Relaxed structures: Ti4Cr2CN

In Ti4Cr2CN, every Ti atom was replaced by Mo, Hf or W. Each began in the structure of Ti4Cr2CN, and the atoms and the lattice relaxed within its symmetry.

Mo4Cr2CN (P-3m1), held on the lattice of Ti4Cr2CN, relaxed in PBE (Quantum ESPRESSO) (doubtful):
{"group": "P-3m1", "cell": {"a": 2.96, "c": 13.559}, "sites": [["C", "1a", 0, 0, 0], ["Cr", "2d", "1/3", "2/3", 0.2507], ["Mo", "2d", "1/3", "2/3", 0.5928], ["Mo", "2d", "1/3", "2/3", 0.9088], ["N", "1b", 0, 0, 0.5]]}
